Computed properties of MgZn2CdTe2Se2 (Pm)

MgZn2CdTe2Se2 was derived from MgCd3S2Se2 (Pm; itself made from CdS by substitution) by replacing 66.7% of the Cd by Zn in an ordered pattern, then replacing S by Te.

We optimised the atoms and lattice with plane-wave HSE06 in our DFT code, keeping the symmetry. We then ran G0W0@HSE06 (VASP) on the result. For comparison we relaxed it with r2SCAN (our DFT code).

Computing times, on virtual CPUs of a shared AMD EPYC server
Method | k-points | One run
HSE06 (our DFT code) | 4×6×4 | 73 s on 4 CPUs
r2SCAN (our DFT code) | 4×6×4 | 86 s on 1 CPU
MS2 (GPAW) | 4×6×4 | not given
G0W0@HSE06 (VASP) | 2×3×2 | not given
evGW0@r2SCAN (VASP) | 2×3×2 | not given
One run is the wall time to compute the 8-atom cell from scratch, at fixed geometry with those k-points, plus any analysis of its bands, orbitals and charges, which differs between methods.

The G0W0@HSE06 gap is rough, as its basis and k-mesh aren't fully converged. Spin-orbit coupling is left out of the properties listed below, though the crystal holds Te.

The crystal is monoclinic (Pm). Its primitive cell in extended XYZ format, in Å:
8
Lattice="0 2.5873 7.0403 -4.3032 0 0 0 -7.4975 0.0194" pbc="T T T"
Mg 0 -2.473 3.368
Te 0 -2.319 6.163
Te -2.152 1.234 6.098
Se -2.152 -3.79 2.612
Se 0 0.099 2.766
Cd 0 0.029 0.131
Zn -2.152 -3.768 0.121
Zn -2.152 -6.198 3.45

Method | Band gap (eV) | Formation energy (eV/atom) | Volume per atom (Å³) | Harmonic-mean electron mass (m_e)
HSE06 | 1.48 | −0.818 | 28.42 | n/a
G0W0@HSE06 | 1.94 | n/a | n/a | n/a
r2SCAN | 1.10 | −0.799 | 28.16 | 0.146

In HSE06 the gap is direct. The self-consistent evGW0@r2SCAN in the program VASP gives a band gap of 1.86 eV. PBEsol+D3(BJ) in the program GPAW disagrees on the formation energy, giving −0.540 eV/atom. Local-orbital PBEsol in the program GPAW disagrees on the band gap, giving 0.52 eV. MS-B86bl in the program VASP has no result, as its relaxation didn't settle in 14 steps.

At 0 K, HSE06 finds no imaginary vibration at the zone centre.